Relaxed structures: RbLaO2

In RbLaO2, one O atom in 14 was replaced by N, P or S. All runs used one cell of 28 atoms, in which the atoms and the lattice relaxed.

N substituting for O in RbLaO2 (R-3m), 1 in 14, spin-polarized, relaxed in PBE (VASP):
{"group": "R3", "cell": {"a": 9.968, "c": 19.816}, "sites": [["La", "3a", 0, 0, 0.4995], ["La", "9b", 0.0484, 0.2422, 0.1659], ["La", "9b", 0.142, 0.7125, 0.5], ["N", "3a", 0, 0, 0.2338], ["O", "3a", 0, 0, 0.7728], ["O", "9b", 0.0444, 0.2351, 0.8929], ["O", "9b", 0.0493, 0.2393, 0.4397], ["O", "9b", 0.144, 0.7131, 0.2261], ["O", "9b", 0.1457, 0.7145, 0.7739], ["Rb", "3a", 0, 0, 0.0003], ["Rb", "9b", 0.0458, 0.2374, 0.666], ["Rb", "9b", 0.1396, 0.7148, 0]]}

P substituting for O in RbLaO2 (R-3m), 1 in 14, spin-polarized, relaxed in PBE (VASP):
{"group": "R3", "cell": {"a": 10.072, "c": 20.165}, "sites": [["La", "3a", 0, 0, 0.5053], ["La", "9b", 0.0416, 0.8075, 0.1665], ["La", "9b", 0.1302, 0.4141, 0.5033], ["O", "3a", 0, 0, 0.2276], ["O", "9b", 0.0428, 0.814, 0.4455], ["O", "9b", 0.0498, 0.8185, 0.8894], ["O", "9b", 0.1412, 0.4218, 0.2276], ["O", "9b", 0.1431, 0.4389, 0.7755], ["P", "3a", 0, 0, 0.7454], ["Rb", "3a", 0, 0, 0.9988], ["Rb", "9b", 0.0509, 0.7768, 0.6615], ["Rb", "9b", 0.1297, 0.4354, 0.005]]}

S substituting for O in RbLaO2 (R-3m), 1 in 14, relaxed in PBE (VASP):
{"group": "R3", "cell": {"a": 10.038, "c": 20.165}, "sites": [["La", "3a", 0, 0, 0.5045], ["La", "9b", 0.043, 0.8078, 0.1666], ["La", "9b", 0.1323, 0.4168, 0.5034], ["O", "3a", 0, 0, 0.2273], ["O", "9b", 0.045, 0.8134, 0.4446], ["O", "9b", 0.05, 0.8162, 0.8907], ["O", "9b", 0.142, 0.4227, 0.2273], ["O", "9b", 0.1423, 0.4353, 0.7753], ["Rb", "3a", 0, 0, 0.9995], ["Rb", "9b", 0.0499, 0.7842, 0.6617], ["Rb", "9b", 0.1335, 0.4341, 0.0039], ["S", "3a", 0, 0, 0.7483]]}
